Relaxed structures: CdZnSe2

Biaxial strain was applied to CdZnSe2 in the (001) plane. Positive strain is tensile. Indices refer to the conventional cell of the ordered crystal (Cm). The atoms and the rest of the lattice relaxed, so that the only stress is the imposed one.

CdZnSe2 (Cm), -0.8% biaxial strain in the (001) plane, relaxed in PBEsol (VASP):
{"group": "Cm", "cell": {"a": 15.178, "b": 4.095, "c": 7.229, "beta": 117.02}, "sites": [["Cd", "2a", 0.0047, 0.5, 0.1744], ["Cd", "2a", 0.2452, 0.5, 0.0813], ["Se", "2a", 0.0523, 0.5, 0.8684], ["Se", "2a", 0.0722, 0, 0.4246], ["Se", "2a", 0.3124, 0, 0.963], ["Se", "2a", 0.3132, 0.5, 0.4885], ["Zn", "2a", 0.2541, 0, 0.5895], ["Zn", "2a", 0.4959, 0.5, 0.6603]]}

CdZnSe2 (Cm), -1.6% biaxial strain in the (001) plane, relaxed in PBEsol (VASP):
{"group": "Cm", "cell": {"a": 15.056, "b": 4.062, "c": 7.261, "beta": 116.56}, "sites": [["Cd", "2a", 0.0045, 0.5, 0.1745], ["Cd", "2a", 0.2455, 0.5, 0.0832], ["Se", "2a", 0.0524, 0.5, 0.8695], ["Se", "2a", 0.0719, 0, 0.4249], ["Se", "2a", 0.3122, 0, 0.9603], ["Se", "2a", 0.3133, 0.5, 0.4867], ["Zn", "2a", 0.254, 0, 0.5896], ["Zn", "2a", 0.4962, 0.5, 0.6613]]}

CdZnSe2 (Cm), -2.4% biaxial strain in the (001) plane, relaxed in PBEsol (VASP):
{"group": "Cm", "cell": {"a": 14.933, "b": 4.029, "c": 7.291, "beta": 116.08}, "sites": [["Cd", "2a", 0.0043, 0.5, 0.1746], ["Cd", "2a", 0.2456, 0.5, 0.085], ["Se", "2a", 0.0524, 0.5, 0.8704], ["Se", "2a", 0.0717, 0, 0.4252], ["Se", "2a", 0.3121, 0, 0.9578], ["Se", "2a", 0.3134, 0.5, 0.4849], ["Zn", "2a", 0.254, 0, 0.5899], ["Zn", "2a", 0.4964, 0.5, 0.6623]]}

CdZnSe2 (Cm), -2.4% biaxial strain in the (001) plane, other dimensions held, relaxed in PBEsol (VASP):
{"group": "Cm", "cell": {"a": 14.933, "b": 4.029, "c": 7.163, "beta": 116.94}, "sites": [["Cd", "2a", 0.0052, 0.5, 0.1756], ["Cd", "2a", 0.2449, 0.5, 0.0818], ["Se", "2a", 0.0516, 0.5, 0.8684], ["Se", "2a", 0.0726, 0, 0.4265], ["Se", "2a", 0.3125, 0, 0.9615], ["Se", "2a", 0.313, 0.5, 0.4866], ["Zn", "2a", 0.2547, 0, 0.5894], ["Zn", "2a", 0.4957, 0.5, 0.6603]]}
